Relaxed structures: PbNbCSn

Hydrostatic pressure was applied to PbNbCSn. The atoms and the lattice relaxed at each pressure.

PbNbCSn (P3m1), at 1 GPa, relaxed in PBE (GPAW) (doubtful):
{"group": "P3m1", "cell": {"a": 3.407, "c": 8.55}, "sites": [["C", "1b", "1/3", "2/3", 0.8494], ["Nb", "1b", "1/3", "2/3", 0.6187], ["Pb", "1c", "2/3", "1/3", 0.3277], ["Sn", "1c", "2/3", "1/3", 0.9542]]}

PbNbCSn (P3m1), at 2 GPa, relaxed in PBE (GPAW) (doubtful):
{"group": "P3m1", "cell": {"a": 3.398, "c": 8.429}, "sites": [["C", "1b", "1/3", "2/3", 0.8518], ["Nb", "1b", "1/3", "2/3", 0.6166], ["Pb", "1c", "2/3", "1/3", 0.3258], ["Sn", "1c", "2/3", "1/3", 0.9558]]}

PbNbCSn (P3m1), at 3 GPa, relaxed in PBE (GPAW) (doubtful):
{"group": "P3m1", "cell": {"a": 3.385, "c": 8.375}, "sites": [["C", "1b", "1/3", "2/3", 0.8524], ["Nb", "1b", "1/3", "2/3", 0.6156], ["Pb", "1c", "2/3", "1/3", 0.3251], ["Sn", "1c", "2/3", "1/3", 0.957]]}
